Relaxed structures: SrCoO2Br

One point defect at a time was put into SrCoO2Br: O vacancy; Li interstitial. The perfect cell has 30 atoms. Its lattice was held, and the atoms relaxed.

SrCoO2Br (Cmcm), spin-polarized, relaxed in r2SCAN:
{"group": "Cmcm", "cell": {"a": 5.629, "b": 13.057, "c": 5.253}, "sites": [["Br", "4c", 0, 0.2509, 0.75], ["Co", "4c", 0, 0.485, 0.25], ["O", "8e", 0.221, 0.5, 0], ["Sr", "4c", 0, 0.1173, 0.25]]}

SrCoO2Br (Cmcm), spin-polarized, relaxed in PBEsol:
{"group": "Cmcm", "cell": {"a": 5.549, "b": 12.971, "c": 5.223}, "sites": [["Br", "4c", 0, 0.2502, 0.75], ["Co", "4c", 0, 0.4942, 0.25], ["O", "8e", 0.2249, 0.5, 0], ["Sr", "4c", 0, 0.1198, 0.25]]}

A neutral O vacancy in SrCoO2Br (Cmcm), 30-atom cell, spin-polarized, relaxed in r2SCAN:
29
Lattice="5.6292 0 -5.2531 -2.8146 -6.5285 -5.2531 -2.8146 6.5285 -5.2531" pbc="T T T"
O -1.518 -0.014 -13.133
Sr 0.034 -1.533 -11.854
Co -2.776 0.079 -11.742
O -1.52 0 -10.506
O 1.558 0.045 -10.546
Co -2.768 -0.085 -9.266
Br -0.014 -3.259 -9.184
Co 2.801 -0.107 -9.206
Sr 0.022 1.556 -9.183
Br 2.845 3.26 -9.233
Sr 2.75 -4.932 -9.104
O -4.088 -0.008 -8.001
O 1.561 0.012 -7.873
O 4.055 -0.028 -7.879
O -1.531 0.095 -7.869
Sr -2.858 4.91 -6.651
Sr -0.025 -1.496 -6.573
Co -2.827 0.151 -6.64
Br 0.014 3.274 -6.568
Br -2.823 -3.298 -6.541
Br 2.788 -3.221 -6.545
Co 2.813 0.098 -6.546
O -1.602 -0.004 -5.284
O 1.578 -0.014 -5.204
O 4.074 -0.045 -5.223
Br -0.034 -3.285 -3.969
Co 2.828 -0.142 -3.866
Sr 0.012 1.503 -3.925
O 1.546 -0.038 -2.517

A neutral O vacancy in SrCoO2Br (Cmcm), 30-atom cell, spin-polarized, relaxed in PBEsol:
29
Lattice="5.5491 0 -5.2233 -2.7746 -6.4855 -5.2233 -2.7746 6.4855 -5.2233" pbc="T T T"
O -1.468 -0.029 -13.044
Sr 0.057 -1.546 -11.763
Co -2.726 0.077 -11.707
O 1.559 0.04 -10.493
O -1.496 0.004 -10.447
Co -2.718 -0.087 -9.185
Sr 0.041 1.57 -9.151
Br 2.808 3.269 -9.165
Sr 2.696 -4.881 -9.083
Br -0.018 -3.222 -9.117
Co 2.756 -0.075 -9.113
O -4.069 0.006 -7.981
O 1.489 0.007 -7.826
O 4.038 -0.025 -7.841
O -1.469 0.052 -7.842
Co -2.778 0.109 -6.646
Co 2.772 0.074 -6.554
Sr -2.835 4.856 -6.593
Br -2.773 -3.286 -6.514
Br 2.742 -3.228 -6.521
Sr -0.019 -1.515 -6.493
Br 0.008 3.262 -6.533
O -1.598 0.04 -5.253
O 1.571 -0.035 -5.176
O 3.988 -0.039 -5.194
Br -0.039 -3.282 -3.934
Sr 0.015 1.517 -3.928
Co 2.783 -0.101 -3.805
O 1.48 -0.017 -2.475

A neutral Li interstitial in SrCoO2Br (Cmcm), 30-atom cell, spin-polarized, relaxed in r2SCAN:
31
Lattice="5.6292 0 -5.2531 -2.8146 -6.5285 -5.2531 -2.8146 6.5285 -5.2531" pbc="T T T"
O -1.555 0.057 -13.148
Sr -0.049 -1.541 -12.03
Co -2.765 0.178 -11.792
O 1.456 -0.067 -10.514
O -4.015 0.089 -10.473
O -1.474 -0.013 -10.436
Br 2.79 3.268 -9.313
Sr 2.799 -4.98 -9.2
Br -0.028 -3.188 -9.185
Li -0.028 -0.788 -9.185
Co -2.785 -0.105 -9.163
Co 2.729 -0.105 -9.208
Sr -0.028 1.87 -9.185
Br -2.846 3.268 -9.057
O -1.512 -0.067 -7.856
O -4.07 -0.007 -7.892
O 1.418 -0.013 -7.934
O 3.96 0.089 -7.898
Br -2.842 -3.193 -6.559
Br 2.757 -3.186 -6.595
Co -2.842 0.015 -6.559
Co 2.71 0.178 -6.579
Sr -2.842 5.181 -6.559
Br 0.002 3.342 -6.522
Sr -0.007 -1.541 -6.34
O 3.992 0.106 -5.291
O -1.615 -0.007 -5.225
O 1.499 0.057 -5.223
Co 2.787 -0.031 -3.932
Sr -0.04 1.549 -3.918
O 1.581 0.106 -2.573

A neutral Li interstitial in SrCoO2Br (Cmcm), 30-atom cell, spin-polarized, relaxed in PBEsol:
31
Lattice="5.5491 0 -5.2233 -2.7746 -6.4855 -5.2233 -2.7746 6.4855 -5.2233" pbc="T T T"
O -1.528 0.046 -13.069
Sr 0.009 -1.534 -11.966
Co -2.726 0.127 -11.701
O -4.006 0.034 -10.434
O -1.422 -0.046 -10.401
O 1.447 -0.029 -10.442
Co -2.751 -0.022 -9.154
Br 2.761 3.254 -9.244
Sr 2.748 -4.929 -9.146
Br -0.027 -3.18 -9.133
Li -0.027 -0.797 -9.133
Co 2.696 -0.022 -9.113
Sr -0.027 1.874 -9.133
Br -2.816 3.254 -9.022
O 1.367 -0.046 -7.866
O -4.011 0.055 -7.863
O -1.501 -0.029 -7.824
O 3.951 0.034 -7.832
Br 2.699 -3.166 -6.554
Co 2.671 0.127 -6.565
Br -2.802 -3.23 -6.521
Co -2.802 0.098 -6.521
Br 0.02 3.319 -6.489
Sr -2.802 5.071 -6.521
Sr -0.064 -1.534 -6.3
O 3.937 0.076 -5.265
O 1.473 0.046 -5.197
O -1.593 0.055 -5.18
Co 2.747 -0.025 -3.91
Sr -0.028 1.557 -3.897
O 1.557 0.076 -2.555
